Relaxed structures: BaSnO3

The crystal structure of BaSnO3 was changed from Imma to Pm-3m, R-3c or Pnma. The composition was held, and the atoms and the lattice relaxed within each structure's symmetry.

BaSnO3 (R-3c), relaxed in PBEsol (GPAW):
{"group": "R-3c", "cell": {"a": 5.831, "c": 14.283}, "sites": [["Ba", "6a", 0, 0, 0.25], ["O", "18e", 0, 0.4974, 0.25], ["Sn", "6b", 0, 0, 0]]}
